Crystal record: SrLaCu2P2 (P-3m1)

This crystal was modelled from SrLaPt2P2 (P-3m1) by replacing Pt by Cu.

r2SCAN: meta-GGA DFT (our DFT code), gave the structure
PBEsol: plane-wave DFT (our DFT code), relaxed for itself

Computing times, on virtual CPUs of a shared AMD EPYC server
Method | k-points | One run
r2SCAN (our DFT code) | 10×10×4 | 36 s on 1 CPU
PBEsol (our DFT code) | 10×10×4 | 29 s on 1 CPU
rSCAN (GPAW) | 10×10×4 | not given
HSE06 (our DFT code) | 8×8×3 | 46 s on 2 CPUs
One run is the wall time to compute the 6-atom cell from scratch, at fixed geometry with those k-points, plus any analysis of its bands, orbitals and charges, which differs between methods.

The formation energy's elemental references include orthorhombic P. The plasma energy is the unscreened one, from the bands' slopes on the Fermi surface, which was sampled on a fine grid of its own, and not on the k-mesh. It is not the plasmon's energy, which is shifted by transitions between bands. Among metals that have been measured, Drude fits to optical data mostly come within 10% of such values for simple and noble metals. They are up to about 40% lower for transition metals and their compounds, and lower still for strongly correlated ones. The mean over directions is a root mean square, and can be far from the value in any one direction: here the values in the basal plane and along c differ by a factor of up to 4.6. The resistivity is only the part that phonons cause in a perfect, ordered crystal, by the Boltzmann equation with harmonic phonons and no thermal expansion. In tests, half of 74 compounds measured 1.1 to 2 times r2SCAN's value, or 1.2 to 2.1 times PBEsol's, in part from their defects. A quarter measured more, carbides often several times as much, and a few about a third less than was computed. The mean over directions is the inverse of the mean conductivity, and is near a polycrystal's value.

data_SrLaCu2P2
_symmetry_space_group_name_H-M 'P-3m1'
_symmetry_Int_Tables_number 164
_cell_length_a 4.056
_cell_length_b 4.056
_cell_length_c 8.572
_cell_angle_alpha 90
_cell_angle_beta 90
_cell_angle_gamma 120
loop_
_atom_site_label
_atom_site_fract_x
_atom_site_fract_y
_atom_site_fract_z
P1 0.6667 0.3333 0.2535
Sr1 0 0 0
La1 0 0 0.5
Cu1 0.3333 0.6667 0.2629

Property | Method and value
Formation energy (eV/atom) | r2SCAN gives −1.049, PBEsol gives −0.958
Volume per atom (Å³) | r2SCAN gives 20.36, PBEsol gives 19.70
Resistivity from phonons at 300 K (mean over directions), in μΩ cm | r2SCAN gives 64.0, PBEsol gives 47.8
Drude plasma energy (mean over directions), in eV | r2SCAN gives 2.49, PBEsol gives 2.50

It has no band gap in r2SCAN. It has none in HSE06 either.

At 0 K, r2SCAN finds no imaginary vibration in a supercell of 192 atoms.